Relaxed structures: LiMnBO3

In LiMnBO3, one Li atom in 6 was replaced by Zn, Pd or Pb. All runs used one cell of 36 atoms, in which the atoms and the lattice relaxed.

LiMnBO3 (P-6), spin-polarized, not the ground state, relaxed in r2SCAN (our DFT code):
{"group": "P-6", "cell": {"a": 8.152, "c": 3.135}, "sites": [["B", "1a", 0, 0, 0], ["B", "1c", "1/3", "2/3", 0], ["B", "1f", "2/3", "1/3", 0.5], ["Li", "3j", 0.3665, 0.0494, 0], ["Mn", "3k", 0.0378, 0.6933, 0.5], ["O", "3j", 0.0885, 0.8937, 0], ["O", "3j", 0.1383, 0.5839, 0], ["O", "3k", 0.4718, 0.218, 0.5]]}

LiMnBO3 (P-6), spin-polarized, not the ground state, relaxed in BEEF-vdW (VASP):
{"group": "P-6", "cell": {"a": 8.238, "c": 3.185}, "sites": [["B", "1a", 0, 0, 0], ["B", "1c", "1/3", "2/3", 0], ["B", "1f", "2/3", "1/3", 0.5], ["Li", "3j", 0.3679, 0.0492, 0], ["Mn", "3k", 0.0371, 0.6942, 0.5], ["O", "3j", 0.0913, 0.8968, 0], ["O", "3j", 0.1388, 0.5847, 0], ["O", "3k", 0.4723, 0.2177, 0.5]]}

Zn substituting for Li in LiMnBO3 (P-6), 1 in 6, spin-polarized, not the ground state, relaxed in r2SCAN (our DFT code):
36
Lattice="0 0 6.3743 8.2095 -0.0024 0 -4.1069 7.0813 0" pbc="T T T"
B 8.168 0.012 0
Zn 2.809 0.331 0
O 0.036 1.384 0
Li 6.477 2.257 0
O 1.123 3.903 0
O -1.272 4.158 0
Li 2.997 4.468 0
B -0.004 4.694 0
O 0.172 6.086 0
O -2.976 6.336 0
O 2.859 6.437 0
O 2.966 1.566 1.595
O 5.364 1.784 1.598
B 4.121 2.373 1.605
Mn 1.044 2.459 1.607
O 3.97 3.739 1.602
Mn -2.524 4.903 1.62
Mn 1.478 6.792 1.62
B 0.016 -0.001 3.187
Li 2.817 0.328 3.187
O 0.066 1.379 3.187
Li 6.502 2.248 3.187
O 1.138 3.927 3.187
O -1.248 4.142 3.187
Li 3.002 4.475 3.187
B 0.008 4.73 3.187
O 0.141 6.109 3.187
O -2.927 6.341 3.187
O 2.894 6.44 3.187
O 2.966 1.566 4.779
O 5.364 1.784 4.776
B 4.121 2.373 4.769
Mn 1.044 2.459 4.767
O 3.97 3.739 4.772
Mn -2.524 4.903 4.754
Mn 1.478 6.792 4.754

Zn substituting for Li in LiMnBO3 (P-6), 1 in 6, spin-polarized, not the ground state, relaxed in PBEsol (our DFT code):
36
Lattice="0 0 6.2801 8.1955 -0.0079 0 -4.1046 7.0788 0" pbc="T T T"
B 8.16 0.015 0
Zn 2.808 0.315 0
O 0.03 1.397 0
Li 6.47 2.267 0
O 1.102 3.903 0
O -1.299 4.18 0
Li 2.97 4.463 0
B -0.023 4.703 0
O 0.167 6.098 0
O -2.956 6.352 0
O 2.858 6.419 0
O 2.946 1.557 1.553
O 5.351 1.761 1.571
B 4.11 2.359 1.57
Mn 1.042 2.45 1.582
O 3.963 3.727 1.577
Mn -2.547 4.899 1.606
Mn 1.494 6.798 1.602
Li 2.827 0.319 3.14
O 0.059 1.381 3.14
Li 6.495 2.252 3.14
O 1.133 3.909 3.14
O -1.256 4.152 3.14
Li 2.984 4.464 3.14
B 0.009 4.727 3.14
O 0.158 6.109 3.14
O -2.901 6.349 3.14
O 2.901 6.411 3.14
B -4.078 7.077 3.14
O 2.946 1.557 4.727
O 5.351 1.761 4.709
B 4.11 2.359 4.71
Mn 1.042 2.45 4.698
O 3.963 3.727 4.703
Mn -2.547 4.899 4.674
Mn 1.494 6.798 4.678

Zn substituting for Li in LiMnBO3 (P-6), 1 in 6, spin-polarized, not the ground state, relaxed in BEEF-vdW (VASP):
36
Lattice="0 0 6.4306 8.3072 -0.0026 0 -4.1559 7.1698 0" pbc="T T T"
B 8.268 0.015 0
Zn 2.856 0.33 0
O 0.005 1.398 0
Li 6.548 2.312 0
O 1.127 3.964 0
O -1.286 4.222 0
Li 3.014 4.51 0
B -0.009 4.758 0
O 0.173 6.161 0
O -2.996 6.449 0
O 2.923 6.488 0
O 3.011 1.572 1.608
O 5.427 1.821 1.609
B 4.168 2.398 1.613
Mn 1.046 2.48 1.626
O 3.995 3.771 1.615
Mn -2.583 4.963 1.647
Mn 1.53 6.889 1.643
Li 2.871 0.323 3.215
O 0.022 1.39 3.215
Li 6.578 2.302 3.215
O 1.147 3.983 3.215
O -1.254 4.201 3.215
Li 3.022 4.504 3.215
B 0.011 4.794 3.215
O 0.146 6.182 3.215
O -2.934 6.467 3.215
O 2.968 6.476 3.215
B -4.132 7.168 3.215
O 3.011 1.572 4.823
O 5.427 1.821 4.821
B 4.168 2.398 4.817
Mn 1.046 2.48 4.805
O 3.995 3.771 4.815
Mn -2.583 4.963 4.784
Mn 1.53 6.889 4.788

Zn substituting for Li in LiMnBO3 (P-6), 1 in 6, spin-polarized, not the ground state, relaxed in r2SCAN+rVV10 (our DFT code):
36
Lattice="0 0 6.3394 8.1888 -0.0011 0 -4.0953 7.062 0" pbc="T T T"
B 8.145 0.011 0
Zn 2.8 0.331 0
O 0.032 1.381 0
Li 6.461 2.251 0
O 1.129 3.892 0
O -1.267 4.14 0
Li 2.991 4.458 0
B -0.001 4.679 0
O 0.17 6.07 0
O -2.967 6.316 0
O 2.85 6.416 0
O 2.958 1.56 1.594
O 5.356 1.783 1.59
B 4.111 2.37 1.599
Mn 1.043 2.453 1.599
O 3.956 3.735 1.593
Mn -2.516 4.889 1.611
Mn 1.474 6.776 1.611
Li 2.809 0.331 3.17
O 0.06 1.379 3.17
Li 6.486 2.243 3.17
O 1.142 3.921 3.17
O -1.244 4.125 3.17
Li 2.996 4.465 3.17
B 0.008 4.719 3.17
O 0.136 6.098 3.17
O -2.913 6.327 3.17
O 2.889 6.417 3.17
B -4.079 7.061 3.17
O 2.958 1.56 4.745
O 5.356 1.783 4.75
B 4.111 2.37 4.74
Mn 1.043 2.453 4.741
O 3.956 3.735 4.746
Mn -2.516 4.889 4.728
Mn 1.474 6.776 4.728

Pd substituting for Li in LiMnBO3 (P-6), 1 in 6, spin-polarized, not the ground state, relaxed in r2SCAN (our DFT code):
36
Lattice="0.0412 0.0401 6.3255 8.2581 0.1036 0.0546 -4.0394 7.0329 0.0184" pbc="T T T"
B 0.075 4.649 0.036
O 0.257 6.019 0.116
Pd 2.536 0.326 0.557
O 5.501 1.923 1.629
Mn 1.177 2.367 1.582
O 4.159 3.931 1.629
Mn -2.402 4.983 1.581
B 4.29 2.569 1.695
Mn 1.504 6.875 1.67
O 3.136 1.817 1.867
O 1.231 3.92 3.125
O -1.152 4.151 3.142
B 8.257 0.124 3.212
O 0.126 1.398 3.152
Li 6.625 2.35 3.207
Li 3.091 4.573 3.2
B 0.11 4.722 3.18
O -2.897 6.285 3.193
O 2.968 6.572 3.223
Li 2.841 0.373 3.295
O 0.243 6.102 3.268
O 3.069 1.674 4.691
Mn 1.18 2.432 4.745
Mn -2.464 4.828 4.696
O 5.454 1.925 4.773
B 4.178 2.478 4.752
O 4.044 3.855 4.78
Mn 1.475 6.894 4.816
O -3.033 6.224 6.158
O 0.031 1.382 6.294
O 1.235 3.871 6.344
O -1.159 4.169 6.305
B 4.113 7.155 6.314
Li 6.577 2.396 6.354
Li 3.117 4.568 6.365
O 2.888 6.548 6.369

Pd substituting for Li in LiMnBO3 (P-6), 1 in 6, spin-polarized, not the ground state, relaxed in PBEsol (our DFT code):
36
Lattice="0.0183 0.0022 6.273 8.2343 0.1015 0.0239 -4.0292 7.0136 -0.0094" pbc="T T T"
O -0.054 1.382 0.015
O -1.228 4.146 0.03
O 0.269 6.012 0.027
Pd 2.549 0.338 0.597
Mn 1.188 2.239 1.463
O 5.473 1.891 1.598
O 4.185 3.943 1.555
Mn -2.37 5.009 1.575
Mn 1.47 6.85 1.592
B 4.285 2.579 1.651
O 3.105 1.86 1.843
O 1.207 3.845 2.995
O 0.12 1.361 3.139
Li 3.056 4.529 3.105
B 0.101 4.665 3.116
O 2.928 6.52 3.133
Li 6.601 2.318 3.163
O -1.177 4.118 3.175
O 0.252 6.052 3.178
O -2.911 6.211 3.163
B 4.182 7.099 3.157
Li 2.813 0.319 3.273
O 3.024 1.645 4.64
Mn 1.167 2.405 4.644
O 5.419 1.861 4.712
B 4.149 2.432 4.682
O 4.033 3.817 4.69
Mn -2.487 4.795 4.669
Mn 1.467 6.837 4.721
O -3.006 6.235 6.058
B 8.112 0.112 6.231
O 1.193 3.805 6.208
Li 6.51 2.376 6.288
Li 3.069 4.51 6.266
B 0.087 4.641 6.27
O 2.874 6.479 6.265

Pd substituting for Li in LiMnBO3 (P-6), 1 in 6, spin-polarized, not the ground state, relaxed in BEEF-vdW (VASP):
36
Lattice="0.0384 0.0346 6.4351 8.3466 0.1036 0.0513 -4.0837 7.1134 0.014" pbc="T T T"
B 0.076 4.693 0.039
O 0.272 6.073 0.092
Pd 2.562 0.342 0.577
Mn 1.196 2.374 1.604
Mn -2.43 5.05 1.619
O 5.557 1.949 1.663
B 4.34 2.604 1.725
O 4.203 3.975 1.658
Mn 1.529 6.951 1.684
O 3.173 1.849 1.899
O 0.097 1.409 3.18
O 1.235 3.961 3.186
O -1.167 4.207 3.23
B 0.109 4.775 3.242
O -2.915 6.382 3.245
B 8.344 0.122 3.252
Li 2.892 0.365 3.336
Li 6.696 2.399 3.269
Li 3.102 4.608 3.253
O 0.25 6.168 3.306
O 3.016 6.617 3.262
O 3.104 1.696 4.733
Mn 1.193 2.436 4.822
B 4.223 2.502 4.822
Mn -2.505 4.897 4.787
O 5.508 1.942 4.857
O 4.087 3.892 4.861
Mn 1.5 6.97 4.887
O -3.064 6.309 6.255
O -0.015 1.384 6.367
O -1.176 4.213 6.444
B 4.144 7.227 6.4
Li 6.636 2.43 6.477
O 1.238 3.895 6.457
Li 3.133 4.593 6.472
O 2.927 6.582 6.467

Pd substituting for Li in LiMnBO3 (P-6), 1 in 6, spin-polarized, not the ground state, relaxed in r2SCAN+rVV10 (our DFT code):
36
Lattice="0.0263 0.1368 6.3168 8.2151 0.0936 0.0371 -4.0276 7.0272 0.1352" pbc="T T T"
O 0.205 1.257 0.125
Li 6.554 2.281 0.08
B 0.077 4.627 0.113
O 2.746 6.625 0.188
Pd 2.492 0.22 0.313
O 0.23 5.992 0.287
Mn -2.419 4.964 1.632
O 3.085 1.764 1.714
O 5.462 1.962 1.672
Mn 1.146 2.504 1.706
B 4.217 2.56 1.695
O 4.067 3.925 1.722
Mn 1.444 6.921 1.82
B 8.209 0.179 3.222
Li 2.782 0.435 3.186
Li 6.587 2.385 3.239
O 1.232 4.02 3.213
O -1.151 4.187 3.171
O -2.904 6.331 3.224
O 0.138 1.462 3.276
Li 3.078 4.652 3.274
B 0.09 4.79 3.266
O 0.184 6.165 3.409
O 2.923 6.639 3.361
O 3.086 1.739 4.561
B 4.169 2.56 4.745
Mn -2.447 4.869 4.728
O 5.452 2.026 4.81
Mn 1.223 2.519 4.809
O 3.997 3.924 4.842
Mn 1.402 6.992 4.921
O -3.185 6.137 6.201
O -1.155 4.215 6.34
O 1.242 3.982 6.365
Li 3.124 4.715 6.417
B 4.063 7.188 6.449

Pb substituting for Li in LiMnBO3 (P-6), 1 in 6, spin-polarized, not the ground state, relaxed in r2SCAN (our DFT code):
36
Lattice="0 0 6.3604 8.3688 -0.028 0 -4.2093 7.3073 0" pbc="T T T"
B 8.233 0.006 0
O 6.898 0.229 0
O 0.679 1.144 0
Li 6.447 2.209 0
O 1.181 3.727 0
O -1.176 4.351 0
Li 3.206 4.511 0
B 0.182 4.671 0
O 0.654 5.97 0
O 4.557 6.034 0
Pb -1.461 7.174 0
Mn -2.625 5.103 1.646
Mn 1.442 7.109 1.645
O 5.418 1.892 1.66
Mn 1.125 2.467 1.654
B 4.178 2.502 1.698
O 4.066 3.874 1.663
O 3.033 1.737 1.75
B 8.335 -0.008 3.18
Li 2.874 0.326 3.18
O 0.023 1.41 3.18
Li 6.612 2.383 3.18
O 1.072 4.049 3.18
O -1.31 4.377 3.18
Li 3.001 4.632 3.18
B -0.019 4.905 3.18
O 0.166 6.284 3.18
O -3.086 6.576 3.18
O 2.893 6.669 3.18
O 3.033 1.737 4.61
O 5.418 1.892 4.7
Mn 1.125 2.467 4.706
B 4.178 2.502 4.663
O 4.066 3.874 4.698
Mn -2.625 5.103 4.714
Mn 1.442 7.109 4.715

Pb substituting for Li in LiMnBO3 (P-6), 1 in 6, spin-polarized, not the ground state, relaxed in PBEsol (our DFT code):
36
Lattice="0 0 6.3114 8.3268 -0.0419 0 -4.2003 7.3041 0" pbc="T T T"
B 8.209 -0.013 0
O 6.871 0.222 0
O 0.707 1.136 0
Li 6.421 2.211 0
O 1.163 3.697 0
O -1.195 4.355 0
Li 3.163 4.5 0
B 0.17 4.657 0
O 0.674 5.95 0
O 4.543 6.006 0
Pb -1.426 7.172 0
O 5.385 1.864 1.645
Mn 1.112 2.456 1.644
O 4.047 3.865 1.649
Mn -2.625 5.113 1.629
Mn 1.416 7.105 1.631
O 2.993 1.731 1.737
B 4.15 2.489 1.685
B 8.292 -0.019 3.156
Li 2.86 0.314 3.156
O 0.017 1.418 3.156
Li 6.574 2.376 3.156
O 1.048 4.029 3.156
O -1.336 4.389 3.156
Li 2.97 4.624 3.156
B -0.034 4.9 3.156
O 0.165 6.282 3.156
O -3.07 6.578 3.156
O 2.859 6.649 3.156
O 2.993 1.731 4.575
B 4.15 2.489 4.627
O 5.385 1.864 4.666
Mn 1.112 2.456 4.667
O 4.047 3.865 4.663
Mn -2.625 5.113 4.682
Mn 1.416 7.105 4.68

Pb substituting for Li in LiMnBO3 (P-6), 1 in 6, spin-polarized, not the ground state, relaxed in BEEF-vdW (VASP):
36
Lattice="0 0 6.4804 8.4593 -0.0473 0 -4.2714 7.3659 0" pbc="T T T"
B 8.309 -0.002 0
O 6.968 0.256 0
O 0.691 1.152 0
Li 6.504 2.247 0
O 1.216 3.769 0
O -1.175 4.348 0
Li 3.24 4.516 0
B 0.185 4.698 0
O 0.632 6.021 0
O 4.552 6.067 0
Pb -1.51 7.209 0
O 5.474 1.913 1.695
Mn 1.15 2.483 1.684
B 4.211 2.498 1.735
O 4.064 3.878 1.694
Mn -2.68 5.129 1.693
Mn 1.46 7.158 1.678
O 3.07 1.702 1.794
B 8.434 -0.02 3.24
Li 2.911 0.306 3.24
O 0.008 1.428 3.24
Li 6.682 2.4 3.24
O 1.077 4.091 3.24
O -1.328 4.406 3.24
Li 3.014 4.651 3.24
B -0.029 4.943 3.24
O 0.145 6.336 3.24
O -3.116 6.655 3.24
O 2.931 6.689 3.24
O 3.07 1.702 4.686
B 4.211 2.498 4.745
O 5.474 1.913 4.785
Mn 1.15 2.483 4.797
O 4.064 3.878 4.786
Mn -2.68 5.129 4.787
Mn 1.46 7.158 4.803

Pb substituting for Li in LiMnBO3 (P-6), 1 in 6, spin-polarized, not the ground state, relaxed in r2SCAN+rVV10 (our DFT code):
36
Lattice="0 0 6.3211 8.3393 -0.0252 0 -4.192 7.2876 0" pbc="T T T"
B 8.204 0.007 0
O 6.871 0.236 0
O 0.683 1.14 0
Li 6.441 2.212 0
O 1.192 3.713 0
O -1.167 4.33 0
Li 3.177 4.508 0
B 0.19 4.653 0
O 0.665 5.95 0
O 4.543 6.015 0
Pb -1.445 7.157 0
O 5.406 1.896 1.649
Mn 1.12 2.459 1.647
Mn -2.615 5.086 1.631
Mn 1.435 7.097 1.636
O 3.023 1.728 1.739
B 4.163 2.5 1.687
O 4.044 3.871 1.653
B 8.304 -0.007 3.161
Li 2.862 0.322 3.161
O 0.012 1.409 3.161
Li 6.591 2.382 3.161
O 1.075 4.042 3.161
O -1.306 4.359 3.161
Li 2.988 4.625 3.161
B -0.018 4.892 3.161
O 0.161 6.272 3.161
O -3.067 6.563 3.161
O 2.883 6.644 3.161
O 3.023 1.728 4.582
B 4.163 2.5 4.635
O 5.406 1.896 4.672
Mn 1.12 2.459 4.674
O 4.044 3.871 4.668
Mn -2.615 5.086 4.69
Mn 1.435 7.097 4.685

Pb substituting for Li in LiMnBO3 (P-6), 1 in 6, spin-polarized, not the ground state, relaxed in HSE06 (our DFT code):
36
Lattice="0 0 6.4114 8.3858 -0.021 0 -4.2117 7.3032 0" pbc="T T T"
B 8.247 0.016 0
O 6.913 0.234 0
O 0.671 1.148 0
Li 6.437 2.188 0
O 1.163 3.744 0
O -1.183 4.379 0
Li 3.244 4.505 0
B 0.173 4.693 0
O 0.642 5.991 0
O 4.572 6.048 0
Pb -1.481 7.184 0
O 5.432 1.9 1.676
Mn 1.139 2.47 1.664
B 4.191 2.502 1.715
O 4.076 3.873 1.675
Mn -2.629 5.09 1.667
Mn 1.458 7.104 1.659
O 3.053 1.737 1.768
B 8.356 -0.001 3.206
Li 2.885 0.325 3.206
O 0.036 1.405 3.206
Li 6.631 2.381 3.206
O 1.079 4.048 3.206
O -1.296 4.369 3.206
Li 3.014 4.63 3.206
B -0.011 4.9 3.206
O 0.173 6.275 3.206
O -3.093 6.564 3.206
O 2.91 6.679 3.206
O 3.053 1.737 4.644
O 5.432 1.9 4.735
Mn 1.139 2.47 4.747
B 4.191 2.502 4.697
O 4.076 3.873 4.737
Mn -2.629 5.09 4.745
Mn 1.458 7.104 4.752
